Relaxed structures: YSeF

In YSeF, one Se atom in 8 was replaced by P, As or I. All runs used one cell of 24 atoms, in which the atoms and the lattice relaxed.

YSeF (P63/mmc), relaxed in vdW-DF3-opt1 (Quantum ESPRESSO):
{"group": "P6_3/mmc", "cell": {"a": 3.95, "c": 7.897}, "sites": [["F", "2c", "1/3", "2/3", 0.25], ["Se", "2a", 0, 0, 0], ["Y", "2d", "1/3", "2/3", 0.75]]}

P substituting for Se in YSeF (P63/mmc), 1 in 8, relaxed in r2SCAN (our DFT code):
{"group": "P-3m1", "cell": {"a": 7.919, "c": 8.075}, "sites": [["F", "2d", "1/3", "2/3", 0.2492], ["F", "6i", 0.1677, 0.3354, 0.7485], ["P", "1a", 0, 0, 0], ["Se", "1b", 0, 0, 0.5], ["Se", "3e", 0, 0.5, 0], ["Se", "3f", 0, 0.5, 0.5], ["Y", "2d", "1/3", "2/3", 0.7464], ["Y", "6i", 0.1653, 0.3306, 0.2493]]}

P substituting for Se in YSeF (P63/mmc), 1 in 8, relaxed in PBEsol (our DFT code):
{"group": "P-3m1", "cell": {"a": 7.847, "c": 7.983}, "sites": [["F", "2d", "1/3", "2/3", 0.2491], ["F", "6i", 0.1677, 0.3354, 0.7485], ["P", "1a", 0, 0, 0], ["Se", "1b", 0, 0, 0.5], ["Se", "3e", 0, 0.5, 0], ["Se", "3f", 0, 0.5, 0.5], ["Y", "2d", "1/3", "2/3", 0.7462], ["Y", "6i", 0.1652, 0.3304, 0.2488]]}

As substituting for Se in YSeF (P63/mmc), 1 in 8, spin-polarized, relaxed in r2SCAN (our DFT code):
{"group": "P-3m1", "cell": {"a": 7.93, "c": 8.111}, "sites": [["As", "1a", 0, 0, 0], ["F", "2d", "1/3", "2/3", 0.2503], ["F", "6i", 0.1679, 0.3357, 0.7474], ["Se", "1b", 0, 0, 0.5], ["Se", "3e", 0, 0.5, 0], ["Se", "3f", 0, 0.5, 0.5], ["Y", "2d", "1/3", "2/3", 0.749], ["Y", "6i", 0.1661, 0.3323, 0.2531]]}

As substituting for Se in YSeF (P63/mmc), 1 in 8, spin-polarized, relaxed in PBEsol (our DFT code) (doubtful):
{"group": "P-3m1", "cell": {"a": 7.856, "c": 8.021}, "sites": [["As", "1a", 0, 0, 0], ["F", "2d", "1/3", "2/3", 0.25], ["F", "6i", 0.1679, 0.3358, 0.7473], ["Se", "1b", 0, 0, 0.5], ["Se", "3e", 0, 0.5, 0], ["Se", "3f", 0, 0.5, 0.5], ["Y", "2d", "1/3", "2/3", 0.7483], ["Y", "6i", 0.166, 0.3319, 0.2522]]}

I substituting for Se in YSeF (P63/mmc), 1 in 8, relaxed in r2SCAN (our DFT code):
{"group": "P-3m1", "cell": {"a": 7.99, "c": 8.127}, "sites": [["F", "2d", "1/3", "2/3", 0.2548], ["F", "6i", 0.1649, 0.3298, 0.7492], ["I", "1a", 0, 0, 0], ["Se", "1b", 0, 0, 0.5], ["Se", "3e", 0, 0.5, 0], ["Se", "3f", 0, 0.5, 0.5], ["Y", "2d", "1/3", "2/3", 0.7609], ["Y", "6i", 0.1705, 0.3411, 0.2649]]}

I substituting for Se in YSeF (P63/mmc), 1 in 8, relaxed in PBEsol (our DFT code):
{"group": "P-3m1", "cell": {"a": 7.919, "c": 8.023}, "sites": [["F", "2d", "1/3", "2/3", 0.2544], ["F", "6i", 0.1649, 0.3298, 0.7495], ["I", "1a", 0, 0, 0], ["Se", "1b", 0, 0, 0.5], ["Se", "3e", 0, 0.5, 0], ["Se", "3f", 0, 0.5, 0.5], ["Y", "2d", "1/3", "2/3", 0.7593], ["Y", "6i", 0.1704, 0.3409, 0.264]]}

I substituting for Se in YSeF (P63/mmc), 1 in 8, relaxed in vdW-DF3-opt1 (Quantum ESPRESSO):
{"group": "P-3m1", "cell": {"a": 7.935, "c": 8.009}, "sites": [["F", "2d", "1/3", "2/3", 0.2544], ["F", "6i", 0.165, 0.33, 0.7492], ["I", "1a", 0, 0, 0], ["Se", "1b", 0, 0, 0.5], ["Se", "3e", 0, 0.5, 0], ["Se", "3f", 0, 0.5, 0.5], ["Y", "2d", "1/3", "2/3", 0.7594], ["Y", "6i", 0.1705, 0.341, 0.2643]]}
